Tetragonal TaMo8 from first principles

The starting structure is a calculated one from the Alexandria database (agm003300230).

Our DFT code relaxed the cell in r2SCAN, with our DFT code's soft PAW datasets, plane waves to 500 eV, Gaussian smearing of 0.1 eV. That geometry also served for the hybrid HSE06 (our DFT code). A copy was also relaxed with PBEsol (our DFT code) and the machine-learned potential PET-MAD-S 1.6.

Computing times, on virtual CPUs of a shared AMD EPYC server
Method | k-points | One run
r2SCAN (our DFT code) | 11×11×11 | 2 min on 1 CPU
r2SCAN (VASP) | 11×11×11 | not given
PBEsol (our DFT code) | 11×11×11 | 68 s on 1 CPU
r2SCAN+SOC (our DFT code) | 11×11×11 | 91 s on 4 CPUs
HSE06 (our DFT code) | 10×10×10 | 56 s on 16 CPUs
HISS (our DFT code) | 10×10×10 | 56 s on 16 CPUs
PET-MAD-S 1.6 | n/a | under 1 s on 1 CPU
One run is the wall time to compute the 9-atom cell from scratch, at fixed geometry with those k-points, plus any analysis of its bands, orbitals and charges, which differs between methods.

HSE06 tends to make a metal's bands too wide and its moments too large, so a GGA is often nearer to measurement. The density of states is a broadened average over interpolated bands, and can be 20% or more from the value at the Fermi level itself.

The crystal is tetragonal (I4/mmm). Its primitive cell in extended XYZ format, in Å:
9
Lattice="0 0 -3.1675 4.7476 -4.7476 -1.5838 -4.7476 -4.7476 1.5838" pbc="T T T"
Mo -1.605 -1.605 -1.584
Mo -3.143 -3.143 0
Mo 1.605 -1.605 -1.584
Mo 3.143 -3.143 -3.168
Mo -1.573 -4.748 -1.584
Mo 1.573 -4.748 -1.584
Mo 0 -6.321 0
Mo 0 -3.174 0
Ta 0 0 0

Property | Method and value
Formation energy (eV/atom) | r2SCAN gives −0.063, PBEsol gives −0.061, PET-MAD-S 1.6 gives −0.055
Volume per atom (Å³) | r2SCAN gives 15.87, PBEsol gives 15.55, PET-MAD-S 1.6 gives 15.98
Bulk modulus (GPa) | PBEsol gives 273, PET-MAD-S 1.6 gives 179
Density of states at E_F (states/eV per atom) | r2SCAN gives 0.52, HSE06 gives 0.41, PBEsol gives 0.55
Shear modulus (GPa) | PBEsol gives 125, PET-MAD-S 1.6 gives 99
Debye temperature from elasticity (K) | PBEsol gives 444, PET-MAD-S 1.6 gives 395
Highest phonon at Γ (cm⁻¹) | PBEsol gives 275, PET-MAD-S 1.6 gives 231

It has no band gap in r2SCAN, and the states at the Fermi level are mainly Mo d. It has none in HSE06 or HISS either.

At 0 K, PBEsol finds no imaginary vibration at the zone centre.